Relaxed structures: HfO2

In HfO2, one O atom in 16 (3-fold site) was replaced by As or Br. All runs used one cell of 24 atoms, in which the atoms and the lattice relaxed.

HfO2 (P21/c), relaxed in HSE06:
{"group": "P2_1/c", "cell": {"a": 5.127, "b": 5.175, "c": 5.301, "beta": 99.56}, "sites": [["Hf", "4e", 0.2245, 0.0415, 0.2922], ["O", "4e", 0.0502, 0.7428, 0.5219], ["O", "4e", 0.4316, 0.1698, 0.6524]]}

HfO2 (P21/c), relaxed in r2SCANh:
{"group": "P2_1/c", "cell": {"a": 5.109, "b": 5.173, "c": 5.286, "beta": 99.44}, "sites": [["Hf", "4e", 0.224, 0.0414, 0.2919], ["O", "4e", 0.0517, 0.7424, 0.5213], ["O", "4e", 0.4298, 0.1663, 0.6557]]}

As substituting for O (3-fold site) in HfO2 (P21/c), 1 in 16, spin-polarized, relaxed in HSE06:
24
Lattice="-4.3194 0.0509 -5.1414 5.1191 5.2228 0.0076 5.3165 -5.4179 -0.0514" pbc="T T T"
O 1.059 -1.341 -5.125
O 1.103 4.055 -5.063
O 3.038 -3.519 -4.304
Hf -0.493 -2.393 -4.128
O 2.765 2.006 -4.12
Hf -0.507 2.852 -4.083
Hf 1.893 0.171 -3.781
Hf 7.029 0.104 -3.727
O 3.628 -0.94 -3.453
O -1.564 -0.693 -3.463
O 5.383 1.292 -2.766
O 0.254 1.36 -2.715
O 5.94 -1.517 -2.551
O 0.75 -1.412 -2.595
O 2.476 0.682 -1.736
Hf 4.296 -0.322 -1.554
Hf -0.608 -0.191 -1.592
Hf 1.422 2.384 -1.143
Hf 6.309 2.466 -1.066
As 7.516 0.25 -1.034
O 3.091 -1.937 -0.91
O 3.28 3.229 -0.947
O 5.174 -4.126 -0.206
O 4.844 1.227 -0.109

As substituting for O (3-fold site) in HfO2 (P21/c), 1 in 16, spin-polarized, relaxed in PBEsol:
24
Lattice="-4.289 0.0597 -5.1228 5.0853 5.2152 -0.0034 5.2676 -5.3963 -0.032" pbc="T T T"
O 1.068 -1.341 -5.112
O 1.11 4.068 -5.053
O 2.999 -3.471 -4.263
Hf -0.485 -2.395 -4.11
O 2.73 2.024 -4.097
Hf -0.492 2.865 -4.072
Hf 1.866 0.185 -3.761
Hf 6.979 0.131 -3.701
O -1.544 -0.672 -3.462
O 3.603 -0.909 -3.449
O 5.327 1.301 -2.742
O 0.24 1.378 -2.699
O 0.758 -1.408 -2.597
O 5.904 -1.494 -2.537
O 2.441 0.678 -1.711
Hf -0.595 -0.181 -1.584
Hf 4.262 -0.318 -1.536
Hf 1.404 2.4 -1.137
Hf 6.25 2.459 -1.074
As 7.449 0.246 -1.016
O 3.278 3.217 -0.969
O 3.066 -1.942 -0.916
O 5.096 -4.091 -0.171
O 4.788 1.213 -0.097

As substituting for O (3-fold site) in HfO2 (P21/c), 1 in 16, spin-polarized, relaxed in r2SCAN:
24
Lattice="-4.3149 0.0534 -5.1484 5.1047 5.2271 0.0126 5.2973 -5.4182 -0.0373" pbc="T T T"
O 1.059 -1.344 -5.129
O 1.1 4.065 -5.065
O 3.013 -3.501 -4.286
Hf -0.496 -2.402 -4.125
O 2.74 2.019 -4.091
Hf -0.509 2.858 -4.083
Hf 1.88 0.175 -3.778
Hf 7.006 0.112 -3.715
O 3.613 -0.929 -3.452
O -1.556 -0.683 -3.479
O 5.349 1.293 -2.751
O 0.241 1.368 -2.713
O 0.754 -1.416 -2.601
O 5.921 -1.513 -2.542
O 2.451 0.672 -1.713
Hf -0.601 -0.187 -1.592
Hf 4.273 -0.323 -1.54
Hf 1.412 2.398 -1.144
Hf 6.281 2.467 -1.063
As 7.495 0.263 -1.029
O 3.282 3.223 -0.957
O 3.08 -1.951 -0.91
O 5.142 -4.118 -0.185
O 4.82 1.221 -0.097

As substituting for O (3-fold site) in HfO2 (P21/c), 1 in 16, spin-polarized, relaxed in r2SCANh:
24
Lattice="-4.3113 0.0544 -5.1402 5.0969 5.217 0.0145 5.292 -5.4104 -0.0355" pbc="T T T"
O 1.056 -1.342 -5.119
O 1.094 4.057 -5.056
O 3.007 -3.495 -4.278
Hf -0.495 -2.402 -4.119
O 2.733 2.016 -4.082
Hf -0.511 2.852 -4.075
Hf 1.876 0.174 -3.769
Hf 6.997 0.108 -3.707
O -1.553 -0.681 -3.474
O 3.608 -0.927 -3.444
O 5.342 1.289 -2.742
O 0.241 1.366 -2.707
O 0.75 -1.414 -2.596
O 5.912 -1.509 -2.536
O 2.444 0.669 -1.708
Hf -0.603 -0.189 -1.59
Hf 4.265 -0.322 -1.536
Hf 1.409 2.396 -1.14
Hf 6.274 2.463 -1.058
As 7.484 0.261 -1.025
O 3.277 3.217 -0.955
O 3.078 -1.951 -0.907
O 5.137 -4.113 -0.183
O 4.816 1.218 -0.094

Br substituting for O (3-fold site) in HfO2 (P21/c), 1 in 16, spin-polarized, relaxed in HSE06:
24
Lattice="-4.2831 -0.0245 -5.1698 5.1639 5.2289 0.0101 5.3116 -5.374 -0.1621" pbc="T T T"
O 1.155 -1.369 -5.226
O 1.18 3.939 -5.028
O 3.064 -3.623 -4.399
O 2.932 1.895 -4.279
Hf -0.426 -2.405 -4.199
Hf -0.529 2.802 -4.072
Hf 7.005 0.061 -3.882
Hf 1.885 0.193 -3.806
O 3.661 -0.908 -3.575
O -1.578 -0.841 -3.428
O 5.495 1.284 -2.866
O 0.282 1.299 -2.76
O 5.923 -1.531 -2.652
O 0.942 -1.349 -2.685
O 2.553 0.757 -1.808
Hf -0.597 -0.398 -1.646
Hf 4.327 -0.299 -1.64
Hf 6.696 -3.029 -1.283
Br 7.608 0.389 -1.303
Hf 6.358 2.562 -1.069
O 3.11 -1.82 -0.926
O 3.166 3.291 -0.822
O 5.166 -4.164 -0.331
O 4.933 1.229 -0.177

Br substituting for O (3-fold site) in HfO2 (P21/c), 1 in 16, spin-polarized, relaxed in PBEsol:
24
Lattice="-4.2606 -0.0052 -5.13 5.131 5.2225 -0.0047 5.2745 -5.3639 -0.1333" pbc="T T T"
O 1.156 -1.355 -5.184
O 1.186 3.962 -5.028
O 3.026 -3.566 -4.332
Hf -0.411 -2.404 -4.153
O 2.895 1.929 -4.218
Hf -0.516 2.821 -4.062
Hf 6.964 0.081 -3.836
Hf 1.859 0.211 -3.77
O 3.642 -0.871 -3.559
O -1.562 -0.798 -3.419
O 5.458 1.297 -2.812
O 0.935 -1.358 -2.66
O 0.256 1.321 -2.724
O 5.894 -1.515 -2.63
O 2.509 0.735 -1.764
Hf -0.589 -0.357 -1.635
Hf 4.29 -0.3 -1.616
Hf 6.638 -3 -1.245
Br 7.537 0.354 -1.244
Hf 6.326 2.541 -1.077
O 3.1 -1.853 -0.936
O 3.176 3.273 -0.87
O 5.087 -4.133 -0.28
O 4.882 1.226 -0.162

Br substituting for O (3-fold site) in HfO2 (P21/c), 1 in 16, spin-polarized, relaxed in r2SCAN:
24
Lattice="-4.2804 -0.0197 -5.1707 5.1545 5.2335 0.0102 5.2973 -5.3742 -0.1481" pbc="T T T"
O 1.156 -1.366 -5.223
O 1.181 3.954 -5.034
O 3.043 -3.606 -4.372
O 2.914 1.912 -4.256
Hf -0.425 -2.41 -4.195
Hf -0.53 2.807 -4.074
Hf 6.984 0.07 -3.868
Hf 1.875 0.199 -3.804
O 3.654 -0.893 -3.576
O -1.571 -0.83 -3.435
O 5.471 1.29 -2.852
O 0.269 1.303 -2.754
O 0.945 -1.354 -2.686
O 5.913 -1.529 -2.644
O 2.535 0.75 -1.791
Hf -0.592 -0.392 -1.647
Hf 4.31 -0.298 -1.63
Hf 6.671 -3.018 -1.268
Br 7.59 0.392 -1.287
Hf 6.342 2.564 -1.069
O 3.106 -1.831 -0.93
O 3.167 3.286 -0.833
O 5.137 -4.154 -0.308
O 4.912 1.23 -0.168

Br substituting for O (3-fold site) in HfO2 (P21/c), 1 in 16, spin-polarized, relaxed in r2SCANh:
24
Lattice="-4.2762 -0.0195 -5.1663 5.1483 5.2242 0.0111 5.2888 -5.3626 -0.145" pbc="T T T"
O 1.153 -1.363 -5.219
O 1.175 3.948 -5.026
O 3.036 -3.599 -4.367
O 2.909 1.91 -4.252
Hf -0.425 -2.408 -4.194
Hf -0.529 2.799 -4.069
Hf 6.975 0.07 -3.86
Hf 1.873 0.199 -3.798
O 3.648 -0.889 -3.57
O -1.57 -0.83 -3.432
O 5.462 1.289 -2.844
O 0.943 -1.349 -2.686
O 0.27 1.301 -2.749
O 5.902 -1.523 -2.639
O 2.53 0.749 -1.788
Hf -0.594 -0.395 -1.644
Hf 4.304 -0.292 -1.628
Hf 6.659 -3.008 -1.262
Br 7.578 0.394 -1.284
Hf 6.333 2.564 -1.067
O 3.102 -1.827 -0.928
O 3.16 3.281 -0.828
O 5.129 -4.144 -0.303
O 4.907 1.23 -0.165
